SrFePd3C (Pnma)

The starting structure is that of BaPd4B (Pnma), with the Pd on one of its sites replaced by Fe, B replaced by C, and Ba replaced by Sr.

Method
VASP relaxed the atoms and the lattice in PBE, with PBE PAW potentials (C, Fe_pv, Sr_sv, Pd), a 520 eV cutoff, Gaussian smearing of 0.1 eV and 4×5×3 k-points along the computed cell's own vectors. The spins are collinear and spin–orbit coupling is left out, so no moment has an orbital part. An atom's moment is the part within a sphere round it, so the atoms' moments needn't add up to the cell's. In a test, such moments on V to Ni lay typically 0.2 to 0.4 μB from measured ordered moments. In a test, a search of spin orders like the one below ended with antiparallel spins for three in four known antiferromagnets, and with parallel ones for seven in eight ferromagnets.

Computing times, on virtual CPUs of a shared Intel Xeon server
Method | k-points | Work | Runs | Total CPU time
PBE (VASP) | 4×5×3 | 1 cell of 24 atoms, relaxed | 7 | 6.3 h
A total includes any relaxation, mostly from another method's geometry, and further runs for band edges, spin states, other properties or references, whose cells and meshes can differ.

The PBE formation energy is against the pure elements, each relaxed by the same method, and has no fitted corrections. In a test on known compounds, such values lay typically 0.05 eV per atom from measured enthalpies, and over 0.18 in one case of ten. It doesn't show whether the crystal is stable against other compounds.

Structure
The crystal is orthorhombic (Pnma). Its 24-atom cell in JSON:
{"lattice_angstrom": [[6.1464, 0.0, 0.0], [0.0, 5.693, 0.0], [0.0, 0.0, 11.2787]], "species": ["C", "C", "C", "C", "Fe", "Fe", "Fe", "Fe", "Sr", "Sr", "Sr", "Sr", "Pd", "Pd", "Pd", "Pd", "Pd", "Pd", "Pd", "Pd", "Pd", "Pd", "Pd", "Pd"], "fractional": [[0.1056, 0.25, 0.9435], [0.6056, 0.25, 0.5565], [0.8944, 0.75, 0.0565], [0.3944, 0.75, 0.4435], [0.1126, 0.25, 0.7738], [0.6126, 0.25, 0.7262], [0.8874, 0.75, 0.2262], [0.3874, 0.75, 0.2738], [0.179, 0.25, 0.3412], [0.679, 0.25, 0.1588], [0.821, 0.75, 0.6588], [0.321, 0.75, 0.8412], [0.4377, 0.25, 0.9282], [0.9377, 0.25, 0.5718], [0.5623, 0.75, 0.0718], [0.0623, 0.75, 0.4282], [0.3378, 0.0014, 0.5871], [0.8378, 0.4986, 0.9129], [0.6622, 0.5014, 0.4129], [0.1622, 0.9986, 0.0871], [0.6622, 0.9986, 0.4129], [0.1622, 0.5014, 0.0871], [0.3378, 0.4986, 0.5871], [0.8378, 0.0014, 0.9129]]}

Spin moments in μB, in the same order of atoms:
PBE: −0.08 −0.08 0.08 0.08 2.53 2.53 −2.53 −2.53 0.02 0.02 −0.02 −0.02 0.02 0.02 −0.02 −0.02 0.03 0.03 −0.03 −0.03 −0.03 −0.03 0.03 0.03

Results
Property | Method and value
Net spin moment of the 24-atom cell | PBE gives 0.00 μB
Formation energy | PBE gives −0.012 eV/atom
Volume | PBE gives 16.44 Å³ per atom

In PBE the state given has antiparallel spins that cancel, and no gap or one of under 0.1 eV. Its spins started with sizes of 3 μB on Fe. The crystal was first relaxed from a start with parallel spins, and two other patterns of signs were then tried at that geometry. The lower lay 16 meV per atom of Fe below the first state, so it was relaxed in its turn and is the one given. The first had parallel spins, with a net moment of 9.15 μB for this cell. An order that wasn't tried may lie lower. The relaxation kept the symmetry of the atoms and their starting spins. Any distortions of under 0.02 Å were then averaged out.